Relaxed structures: LaZrNbN3

Films of LaZrNbN3 were cut with (010) or (100) faces. Each has the bulk's composition, and bare surfaces. Indices refer to the conventional cell of the ordered crystal (P21/m). The in-plane lattice was held at the bulk's, and all atoms relaxed.

LaZrNbN3 (P21/m), relaxed in PBEsol:
{"group": "P2_1/m", "cell": {"a": 5.736, "b": 3.303, "c": 8.509, "beta": 103.14}, "sites": [["La", "2e", 0.1438, 0.75, 0.1913], ["N", "2e", 0.067, 0.75, 0.6547], ["N", "2e", 0.2647, 0.25, 0.9835], ["N", "2e", 0.4656, 0.25, 0.3475], ["Nb", "2e", 0.3788, 0.75, 0.8631], ["Zr", "2e", 0.2671, 0.25, 0.5474]]}

The (010) surface of LaZrNbN3 (P21/m), 9.9 Å film, relaxed in r2SCAN:
36
Lattice="8.5836 -0.0133 0 -1.3235 5.6329 0 0 0 21.2562" pbc="T T F"
La 5.782 5.096 6.26
N 8.027 1.575 6.625
Zr 4.099 1.402 6.669
N 2.382 2.55 6.67
Nb 0.594 3.468 6.658
N 1.674 5.195 6.697
N 5.623 0.32 8.011
N 4.918 2.977 8.026
N -0.907 4.121 7.972
La 1.408 0.761 8.141
Nb 6.896 2.132 8.178
Zr 2.942 4.09 8.168
Zr 4.326 1.476 9.805
N 8.073 1.47 9.821
N 2.384 2.615 9.834
Nb 0.399 3.471 9.794
La 5.82 4.816 9.764
N 1.761 5.243 9.838
N 5.499 0.376 11.418
N 4.876 3.005 11.422
N -0.813 4.15 11.435
La 1.441 0.804 11.492
Nb 6.861 2.148 11.462
Zr 2.935 4.144 11.451
Zr 4.318 1.53 13.088
Nb 0.364 3.488 13.078
La 5.852 4.859 13.115
N 2.342 2.643 13.23
N 1.637 5.3 13.245
N 8.167 1.498 13.285
N 5.586 0.425 14.559
Nb 6.666 2.152 14.598
N 4.878 3.069 14.586
N -0.766 4.044 14.631
Zr 3.161 4.218 14.587
La 1.478 0.524 14.996

The (010) surface of LaZrNbN3 (P21/m), 9.9 Å film, relaxed in PBEsol:
36
Lattice="8.5095 -0.0009 0 -1.304 5.5861 0 0 0 21.2562" pbc="T T F"
La 5.772 4.987 6.365
N 7.945 1.598 6.603
Zr 4.076 1.383 6.694
N 2.37 2.535 6.704
Nb 0.571 3.412 6.691
N 1.685 5.168 6.712
N -0.898 4.09 8.015
N 5.568 0.333 8.061
N 4.889 2.971 8.066
La 1.397 0.748 8.153
Nb 6.833 2.104 8.181
Zr 2.93 4.074 8.184
Zr 4.282 1.469 9.814
N 7.994 1.486 9.829
N 2.348 2.589 9.842
Nb 0.399 3.445 9.764
La 5.785 4.794 9.786
N 1.743 5.203 9.837
N 5.462 0.382 11.419
N 4.857 2.996 11.414
N -0.789 4.099 11.427
Zr 2.923 4.116 11.442
La 1.421 0.791 11.471
Nb 6.806 2.14 11.492
Zr 4.276 1.511 13.072
Nb 0.373 3.481 13.075
La 5.808 4.837 13.103
N 8.104 1.495 13.241
N 2.317 2.614 13.19
N 1.637 5.252 13.195
N 5.521 0.417 14.544
Nb 6.634 2.173 14.566
N 4.836 3.05 14.552
Zr 3.129 4.202 14.562
N -0.739 3.987 14.653
La 1.434 0.599 14.892

The (100) surface of LaZrNbN3 (P21/m), 11.2 Å film, relaxed in r2SCAN:
24
Lattice="3.3317 0 0 0 8.5836 0 0 0 23.4248" pbc="T T F"
N 2.499 5.298 6.802
La 2.499 1.259 6.905
N 0.833 8.099 7.438
Zr 0.833 4.428 7.742
Nb 2.499 6.886 8.097
N 0.833 2.351 8.516
N 2.499 4.91 9.322
Nb 0.833 0.372 9.519
N 2.499 7.772 10.123
Zr 2.499 2.898 10.224
La 0.833 5.839 10.934
N 0.833 1.787 11.245
N 2.499 4.167 12.18
La 2.499 0.115 12.491
Zr 0.833 3.056 13.201
N 0.833 6.766 13.302
Nb 2.499 5.583 13.906
N 0.833 1.044 14.103
N 2.499 3.603 14.909
Nb 0.833 7.651 15.328
Zr 2.499 1.526 15.683
N 2.499 6.439 15.987
La 0.833 4.695 16.52
N 0.833 0.656 16.623

The (100) surface of LaZrNbN3 (P21/m), 11.2 Å film, relaxed in PBEsol:
24
Lattice="3.3035 0 0 0 8.5095 0 0 0 23.4248" pbc="T T F"
N 2.478 5.267 6.831
La 2.478 1.273 6.955
N 0.826 8.042 7.478
Zr 0.826 4.376 7.785
Nb 2.478 6.84 8.114
N 0.826 2.327 8.576
N 2.478 4.895 9.323
Nb 0.826 0.376 9.554
N 2.478 7.715 10.135
Zr 2.478 2.894 10.248
La 0.826 5.798 10.935
N 0.826 1.747 11.269
N 2.478 4.155 12.155
La 2.478 0.104 12.489
Zr 0.826 3.009 13.177
N 0.826 6.698 13.29
Nb 2.478 5.527 13.871
N 0.826 1.007 14.102
N 2.478 3.576 14.849
Nb 0.826 7.572 15.311
Zr 2.478 1.526 15.64
N 2.478 6.37 15.947
La 0.826 4.63 16.47
N 0.826 0.636 16.594
